Relaxed structures: YbCu4Cd

One point defect at a time was put into YbCu4Cd: Cd vacancy; Cu-on-Cd antisite; Cd-on-Yb antisite. The perfect cell has 24 atoms. Its lattice was held, and the atoms relaxed.

YbCu4Cd (F-43m), relaxed in r2SCAN (our DFT code):
{"group": "F-43m", "cell": {"a": 7.131}, "sites": [["Cd", "4c", 0.25, 0.25, 0.25], ["Cu", "16e", 0.1242, 0.1242, 0.6242], ["Yb", "4a", 0, 0, 0]]}

YbCu4Cd (F-43m), relaxed in PBEsol (VASP):
{"group": "F-43m", "cell": {"a": 7.043}, "sites": [["Cd", "4c", 0.25, 0.25, 0.25], ["Cu", "16e", 0.1246, 0.1246, 0.6246], ["Yb", "4a", 0, 0, 0]]}

YbCu4Cd (F-43m), relaxed in PBEsol+SOC (our DFT code):
{"group": "F-43m", "cell": {"a": 7.072}, "sites": [["Cd", "4c", 0.25, 0.25, 0.25], ["Cu", "16e", 0.1243, 0.1243, 0.6243], ["Yb", "4a", 0, 0, 0]]}

A neutral Cd vacancy in YbCu4Cd (F-43m), 24-atom cell, relaxed in r2SCAN (our DFT code):
{"group": "P-43m", "cell": {"a": 7.131}, "sites": [["Cd", "3d", 0, 0, 0.5], ["Cu", "4e", 0.1245, 0.1245, 0.8755], ["Cu", "12i", 0.1204, 0.3707, 0.6293], ["Yb", "4e", 0.261, 0.261, 0.261]]}

A neutral Cd vacancy in YbCu4Cd (F-43m), 24-atom cell, relaxed in PBEsol (VASP):
{"group": "P-43m", "cell": {"a": 7.043}, "sites": [["Cd", "3d", 0, 0, 0.5], ["Cu", "4e", 0.1242, 0.1242, 0.8758], ["Cu", "12i", 0.1196, 0.3711, 0.6289], ["Yb", "4e", 0.2618, 0.2618, 0.2618]]}

A neutral Cu-on-Cd antisite in YbCu4Cd (F-43m), 24-atom cell, relaxed in r2SCAN (our DFT code):
{"group": "P-43m", "cell": {"a": 7.131}, "sites": [["Cd", "3d", 0, 0, 0.5], ["Cu", "1b", 0.5, 0.5, 0.5], ["Cu", "4e", 0.1259, 0.1259, 0.8741], ["Cu", "12i", 0.1278, 0.3751, 0.6249], ["Yb", "4e", 0.2554, 0.2554, 0.2554]]}

A neutral Cu-on-Cd antisite in YbCu4Cd (F-43m), 24-atom cell, relaxed in PBEsol (VASP):
{"group": "P-43m", "cell": {"a": 7.043}, "sites": [["Cd", "3d", 0, 0, 0.5], ["Cu", "1b", 0.5, 0.5, 0.5], ["Cu", "4e", 0.1256, 0.1256, 0.8744], ["Cu", "12i", 0.1276, 0.3756, 0.6244], ["Yb", "4e", 0.2557, 0.2557, 0.2557]]}

A neutral Cd-on-Yb antisite in YbCu4Cd (F-43m), 24-atom cell, relaxed in r2SCAN (our DFT code):
{"group": "P-43m", "cell": {"a": 7.131}, "sites": [["Cd", "1a", 0, 0, 0], ["Cd", "4e", 0.2459, 0.2459, 0.2459], ["Cu", "4e", 0.3754, 0.3754, 0.6246], ["Cu", "12i", 0.123, 0.123, 0.6273], ["Yb", "3c", 0, 0.5, 0.5]]}

A neutral Cd-on-Yb antisite in YbCu4Cd (F-43m), 24-atom cell, relaxed in PBEsol (VASP):
{"group": "P-43m", "cell": {"a": 7.043}, "sites": [["Cd", "1a", 0, 0, 0], ["Cd", "4e", 0.2486, 0.2486, 0.2486], ["Cu", "4e", 0.3752, 0.3752, 0.6248], ["Cu", "12i", 0.1236, 0.1236, 0.6269], ["Yb", "3c", 0, 0.5, 0.5]]}
